Relaxed structures: HfZr2TiO8

Hydrostatic pressure was applied to HfZr2TiO8. The atoms and the lattice relaxed at each pressure.

HfZr2TiO8 (P2), at 1.5 GPa, relaxed in PBEsol (VASP):
{"group": "P2", "cell": {"a": 5.551, "b": 5.56, "c": 5.851, "beta": 118.09}, "sites": [["Hf", "1c", 0.5, 0.504, 0], ["O", "2e", 0.2038, 0.2508, 0.9057], ["O", "2e", 0.2158, 0.9912, 0.4166], ["O", "2e", 0.3003, 0.5101, 0.5871], ["O", "2e", 0.3046, 0.748, 0.1082], ["Ti", "1d", 0.5, 0.7506, 0.5], ["Zr", "1a", 0, 0.9937, 0], ["Zr", "1b", 0, 0.2516, 0.5]]}

HfZr2TiO8 (P2), at 3 GPa, relaxed in PBEsol (VASP):
{"group": "P2", "cell": {"a": 5.541, "b": 5.551, "c": 5.828, "beta": 118.15}, "sites": [["Hf", "1c", 0.5, 0.5039, 0], ["O", "2e", 0.2044, 0.2507, 0.9067], ["O", "2e", 0.2163, 0.9913, 0.4176], ["O", "2e", 0.2997, 0.5102, 0.5861], ["O", "2e", 0.3043, 0.7479, 0.1076], ["Ti", "1d", 0.5, 0.7506, 0.5], ["Zr", "1a", 0, 0.9936, 0], ["Zr", "1b", 0, 0.2516, 0.5]]}

HfZr2TiO8 (P2), at 6 GPa, relaxed in PBEsol (VASP):
{"group": "P2", "cell": {"a": 5.525, "b": 5.535, "c": 5.778, "beta": 118.22}, "sites": [["Hf", "1c", 0.5, 0.5036, 0], ["O", "2e", 0.2056, 0.2501, 0.9089], ["O", "2e", 0.2175, 0.9918, 0.4198], ["O", "2e", 0.2983, 0.5107, 0.5839], ["O", "2e", 0.3033, 0.7474, 0.1065], ["Ti", "1d", 0.5, 0.7511, 0.5], ["Zr", "1a", 0, 0.9931, 0], ["Zr", "1b", 0, 0.2521, 0.5]]}
